Relaxed structures: Y2Ni2Sn

The outermost plane of Ni on both faces of a (100) film of Y2Ni2Sn was replaced by Cu, Ir or Pt. The film has 10 atoms in its cell. They relaxed, at the in-plane lattice that an earlier step gave it.

A (100) film of Y2Ni2Sn, about 7 Å thick (on the ordered crystal's own axes), relaxed in PBEsol (VASP):
10
Lattice="7.2693 0 0 0 3.6199 0 0 0 19.1886" pbc="T T F"
Y 4.877 0 6.631
Ni 2.688 1.81 7.021
Sn 0.037 1.81 7.769
Ni 4.562 1.81 8.564
Y 2.375 0 9.026
Y 6.009 0 10.162
Ni 0.927 1.81 10.625
Sn 3.671 1.81 11.42
Ni 6.323 1.81 12.168
Y 1.243 0 12.557

A (100) film of Y2Ni2Sn, about 7 Å thick (on the ordered crystal's own axes), relaxed in vdW-DF-C09 (SIESTA):
10
Lattice="7.2693 0 0 0 3.6199 0 0 0 19.1886" pbc="T T F"
Y 4.857 0 6.665
Ni 2.705 1.81 7.037
Sn 0.045 1.81 7.733
Ni 4.55 1.81 8.606
Y 2.381 0 9.053
Y 6.016 0 10.136
Ni 0.916 1.81 10.582
Sn 3.68 1.81 11.456
Ni 6.34 1.81 12.151
Y 1.222 0 12.524

A (100) film of Y2Ni2Sn, about 7 Å thick (on the ordered crystal's own axes), with Cu for the outermost Ni, relaxed in PBEsol (VASP):
10
Lattice="7.2693 0 0 0 3.6199 0 0 0 18.9266" pbc="T T F"
Y 4.996 0 6.483
Cu 2.642 1.81 6.762
Sn 0.054 1.81 7.619
Ni 4.502 1.81 8.369
Y 2.345 0 8.968
Y 5.98 0 9.958
Ni 0.868 1.81 10.558
Sn 3.688 1.81 11.308
Cu 6.276 1.81 12.164
Y 1.361 0 12.443

A (100) film of Y2Ni2Sn, about 7 Å thick (on the ordered crystal's own axes), with Cu for the outermost Ni, relaxed in vdW-DF-C09 (SIESTA):
10
Lattice="7.2693 0 0 0 3.6199 0 0 0 18.9266" pbc="T T F"
Y 4.987 0 6.49
Cu 2.656 1.81 6.741
Sn 0.052 1.81 7.601
Ni 4.496 1.81 8.385
Y 2.348 0 8.968
Y 5.982 0 9.959
Ni 0.862 1.81 10.542
Sn 3.687 1.81 11.326
Cu 6.291 1.81 12.185
Y 1.352 0 12.436

A (100) film of Y2Ni2Sn, about 7 Å thick (on the ordered crystal's own axes), with Ir for the outermost Ni, relaxed in PBEsol (VASP):
10
Lattice="7.2693 0 0 0 3.6199 0 0 0 18.9266" pbc="T T F"
Y 4.763 0 6.401
Ir 2.749 1.81 6.78
Sn 7.253 1.81 7.692
Ni 4.648 1.81 8.518
Y 2.395 0 8.831
Y 6.03 0 10.095
Ni 1.014 1.81 10.409
Sn 3.618 1.81 11.235
Ir 6.383 1.81 12.147
Y 1.128 0 12.525

A (100) film of Y2Ni2Sn, about 7 Å thick (on the ordered crystal's own axes), with Ir for the outermost Ni, relaxed in vdW-DF-C09 (SIESTA):
10
Lattice="7.2693 0 0 0 3.6199 0 0 0 18.9266" pbc="T T F"
Y 4.774 0 6.414
Ir 2.766 1.81 6.776
Sn 7.252 1.81 7.65
Ni 4.615 1.81 8.56
Y 2.401 0 8.848
Y 6.036 0 10.079
Ni 0.98 1.81 10.367
Sn 3.617 1.81 11.277
Ir 6.401 1.81 12.15
Y 1.139 0 12.512

A (100) film of Y2Ni2Sn, about 7 Å thick (on the ordered crystal's own axes), with Pt for the outermost Ni, relaxed in PBEsol (VASP):
10
Lattice="7.2693 0 0 0 3.6199 0 0 0 18.9266" pbc="T T F"
Y 4.882 0 6.474
Pt 2.709 1.81 6.701
Sn 7.244 1.81 7.682
Ni 4.602 1.81 8.502
Y 2.37 0 8.853
Y 6.005 0 10.073
Ni 0.967 1.81 10.424
Sn 3.609 1.81 11.244
Pt 6.344 1.81 12.225
Y 1.248 0 12.453

A (100) film of Y2Ni2Sn, about 7 Å thick (on the ordered crystal's own axes), with Pt for the outermost Ni, relaxed in vdW-DF-C09 (SIESTA):
10
Lattice="7.2693 0 0 0 3.6199 0 0 0 18.9266" pbc="T T F"
Y 4.892 0 6.505
Pt 2.722 1.81 6.685
Sn 7.239 1.81 7.671
Ni 4.584 1.81 8.529
Y 2.371 0 8.862
Y 6.006 0 10.064
Ni 0.949 1.81 10.398
Sn 3.605 1.81 11.256
Pt 6.356 1.81 12.242
Y 1.257 0 12.422
